Relaxed structures: RuSi

In RuSi, one Si atom in 16 was replaced by Mn, Ag or Cd. All runs used one cell of 32 atoms, in which the atoms and the lattice relaxed.

Mn substituting for Si in RuSi (Pm-3m), 1 in 16, spin-polarized, relaxed in r2SCAN:
{"group": "Fm-3m", "cell": {"a": 11.67}, "sites": [["Mn", "4a", 0, 0, 0], ["Ru", "32f", 0.1243, 0.1243, 0.3757], ["Ru", "32f", 0.1278, 0.1278, 0.1278], ["Si", "4b", 0, 0, 0.5], ["Si", "8c", 0.25, 0.25, 0.25], ["Si", "24d", 0, 0.25, 0.25], ["Si", "24e", 0, 0, 0.2473]]}

Mn substituting for Si in RuSi (Pm-3m), 1 in 16, spin-polarized, relaxed in PBEsol:
{"group": "Fm-3m", "cell": {"a": 11.647}, "sites": [["Mn", "4a", 0, 0, 0], ["Ru", "32f", 0.1246, 0.1246, 0.3754], ["Ru", "32f", 0.1267, 0.1267, 0.1267], ["Si", "4b", 0, 0, 0.5], ["Si", "8c", 0.25, 0.25, 0.25], ["Si", "24d", 0, 0.25, 0.25], ["Si", "24e", 0, 0, 0.2471]]}

Mn substituting for Si in RuSi (Pm-3m), 1 in 16, spin-polarized, relaxed in r2SCAN+rVV10:
{"group": "Fm-3m", "cell": {"a": 11.648}, "sites": [["Mn", "4a", 0, 0, 0], ["Ru", "32f", 0.1243, 0.1243, 0.3757], ["Ru", "32f", 0.1277, 0.1277, 0.1277], ["Si", "4b", 0, 0, 0.5], ["Si", "8c", 0.25, 0.25, 0.25], ["Si", "24d", 0, 0.25, 0.25], ["Si", "24e", 0, 0, 0.2473]]}

Ag substituting for Si in RuSi (Pm-3m), 1 in 16, relaxed in r2SCAN:
{"group": "Fm-3m", "cell": {"a": 11.705}, "sites": [["Ag", "4a", 0, 0, 0], ["Ru", "32f", 0.1234, 0.1234, 0.3766], ["Ru", "32f", 0.1304, 0.1304, 0.1304], ["Si", "4b", 0, 0, 0.5], ["Si", "8c", 0.25, 0.25, 0.25], ["Si", "24d", 0, 0.25, 0.25], ["Si", "24e", 0, 0, 0.2489]]}

Ag substituting for Si in RuSi (Pm-3m), 1 in 16, relaxed in PBEsol:
{"group": "Fm-3m", "cell": {"a": 11.688}, "sites": [["Ag", "4a", 0, 0, 0], ["Ru", "32f", 0.1235, 0.1235, 0.3765], ["Ru", "32f", 0.1299, 0.1299, 0.1299], ["Si", "4b", 0, 0, 0.5], ["Si", "8c", 0.25, 0.25, 0.25], ["Si", "24d", 0, 0.25, 0.25], ["Si", "24e", 0, 0, 0.2485]]}

Ag substituting for Si in RuSi (Pm-3m), 1 in 16, relaxed in r2SCAN+rVV10:
{"group": "Fm-3m", "cell": {"a": 11.682}, "sites": [["Ag", "4a", 0, 0, 0], ["Ru", "32f", 0.1234, 0.1234, 0.3766], ["Ru", "32f", 0.1303, 0.1303, 0.1303], ["Si", "4b", 0, 0, 0.5], ["Si", "8c", 0.25, 0.25, 0.25], ["Si", "24d", 0, 0.25, 0.25], ["Si", "24e", 0, 0, 0.2488]]}

Cd substituting for Si in RuSi (Pm-3m), 1 in 16, relaxed in r2SCAN:
{"group": "Fm-3m", "cell": {"a": 11.72}, "sites": [["Cd", "4a", 0, 0, 0], ["Ru", "32f", 0.1236, 0.1236, 0.3764], ["Ru", "32f", 0.1302, 0.1302, 0.1302], ["Si", "4b", 0, 0, 0.5], ["Si", "8c", 0.25, 0.25, 0.25], ["Si", "24d", 0, 0.25, 0.25], ["Si", "24e", 0, 0, 0.2506]]}

Cd substituting for Si in RuSi (Pm-3m), 1 in 16, relaxed in PBEsol:
{"group": "Fm-3m", "cell": {"a": 11.702}, "sites": [["Cd", "4a", 0, 0, 0], ["Ru", "32f", 0.1237, 0.1237, 0.3763], ["Ru", "32f", 0.13, 0.13, 0.13], ["Si", "4b", 0, 0, 0.5], ["Si", "8c", 0.25, 0.25, 0.25], ["Si", "24d", 0, 0.25, 0.25], ["Si", "24e", 0, 0, 0.2502]]}

Cd substituting for Si in RuSi (Pm-3m), 1 in 16, relaxed in r2SCAN+rVV10:
{"group": "Fm-3m", "cell": {"a": 11.698}, "sites": [["Cd", "4a", 0, 0, 0], ["Ru", "32f", 0.1237, 0.1237, 0.3763], ["Ru", "32f", 0.1301, 0.1301, 0.1301], ["Si", "4b", 0, 0, 0.5], ["Si", "8c", 0.25, 0.25, 0.25], ["Si", "24d", 0, 0.25, 0.25], ["Si", "24e", 0, 0, 0.2504]]}

Cd substituting for Si in RuSi (Pm-3m), 1 in 16, relaxed in HSE06:
{"group": "Fm-3m", "cell": {"a": 11.673}, "sites": [["Cd", "4a", 0, 0, 0], ["Ru", "32f", 0.1237, 0.1237, 0.3763], ["Ru", "32f", 0.1302, 0.1302, 0.1302], ["Si", "4b", 0, 0, 0.5], ["Si", "8c", 0.25, 0.25, 0.25], ["Si", "24d", 0, 0.25, 0.25], ["Si", "24e", 0, 0, 0.2506]]}

Cd substituting for Si in RuSi (Pm-3m), 1 in 16, relaxed in HISS:
{"group": "Fm-3m", "cell": {"a": 11.614}, "sites": [["Cd", "4a", 0, 0, 0], ["Ru", "32f", 0.1237, 0.1237, 0.3763], ["Ru", "32f", 0.1302, 0.1302, 0.1302], ["Si", "4b", 0, 0, 0.5], ["Si", "8c", 0.25, 0.25, 0.25], ["Si", "24d", 0, 0.25, 0.25], ["Si", "24e", 0, 0, 0.2507]]}
